Relaxed structures: NaLaTi2O6

In NaLaTi2O6, one Na atom in 4 was replaced by Li or Ca. All runs used one cell of 40 atoms, in which the atoms and the lattice relaxed.

NaLaTi2O6 (I-42m), relaxed in r2SCAN (VASP):
{"group": "I-42m", "cell": {"a": 5.43, "c": 7.819}, "sites": [["La", "2b", 0, 0, 0.5], ["Na", "2a", 0, 0, 0], ["O", "4c", 0, 0.5, 0], ["O", "8i", 0.2029, 0.2029, 0.2525], ["Ti", "4d", 0, 0.5, 0.25]]}

Li substituting for Na in NaLaTi2O6 (I-42m), 1 in 4, relaxed in r2SCAN (VASP):
{"group": "I-4m2", "cell": {"a": 7.668, "c": 15.614}, "sites": [["La", "4e", 0, 0, 0.2492], ["La", "4f", 0, 0.5, 0.5004], ["Li", "2a", 0, 0, 0], ["Na", "2b", 0, 0, 0.5], ["Na", "2c", 0, 0.5, 0.25], ["Na", "2d", 0, 0.5, 0.75], ["O", "8g", 0.2483, 0.2483, 0.5], ["O", "8h", 0.2461, 0.2539, 0.25], ["O", "8i", 0, 0.1982, 0.1226], ["O", "8i", 0, 0.2023, 0.627], ["O", "8i", 0, 0.2984, 0.8748], ["O", "8i", 0, 0.2994, 0.3765], ["Ti", "16j", 0.2495, 0.2502, 0.1247]]}

Li substituting for Na in NaLaTi2O6 (I-42m), 1 in 4, relaxed in PBEsol (VASP):
{"group": "I-4m2", "cell": {"a": 7.631, "c": 15.567}, "sites": [["La", "4e", 0, 0, 0.2494], ["La", "4f", 0, 0.5, 0.5005], ["Li", "2a", 0, 0, 0], ["Na", "2b", 0, 0, 0.5], ["Na", "2c", 0, 0.5, 0.25], ["Na", "2d", 0, 0.5, 0.75], ["O", "8g", 0.2493, 0.2493, 0.5], ["O", "8h", 0.2461, 0.2539, 0.25], ["O", "8i", 0, 0.1964, 0.1234], ["O", "8i", 0, 0.2011, 0.6273], ["O", "8i", 0, 0.2999, 0.8753], ["O", "8i", 0, 0.3006, 0.3773], ["Ti", "16j", 0.2493, 0.25, 0.1247]]}

Ca substituting for Na in NaLaTi2O6 (I-42m), 1 in 4, spin-polarized, relaxed in r2SCAN (VASP):
{"group": "I-4m2", "cell": {"a": 7.692, "c": 15.665}, "sites": [["Ca", "2a", 0, 0, 0], ["La", "4e", 0, 0, 0.2503], ["La", "4f", 0, 0.5, 0.502], ["Na", "2b", 0, 0, 0.5], ["Na", "2c", 0, 0.5, 0.25], ["Na", "2d", 0, 0.5, 0.75], ["O", "8g", 0.2399, 0.2399, 0], ["O", "8h", 0.2471, 0.2529, 0.25], ["O", "8i", 0, 0.1971, 0.1254], ["O", "8i", 0, 0.204, 0.6237], ["O", "8i", 0, 0.2958, 0.8745], ["O", "8i", 0, 0.2971, 0.3784], ["Ti", "16j", 0.2492, 0.2497, 0.3744]]}

Ca substituting for Na in NaLaTi2O6 (I-42m), 1 in 4, spin-polarized, relaxed in PBEsol (VASP):
{"group": "I-4m2", "cell": {"a": 7.654, "c": 15.602}, "sites": [["Ca", "2a", 0, 0, 0], ["La", "4e", 0, 0, 0.2506], ["La", "4f", 0, 0.5, 0.5022], ["Na", "2b", 0, 0, 0.5], ["Na", "2c", 0, 0.5, 0.25], ["Na", "2d", 0, 0.5, 0.75], ["O", "8g", 0.2394, 0.2394, 0], ["O", "8h", 0.2467, 0.2533, 0.25], ["O", "8i", 0, 0.1953, 0.1256], ["O", "8i", 0, 0.2032, 0.6241], ["O", "8i", 0, 0.2971, 0.8747], ["O", "8i", 0, 0.2982, 0.3791], ["Ti", "16j", 0.2494, 0.2499, 0.3745]]}
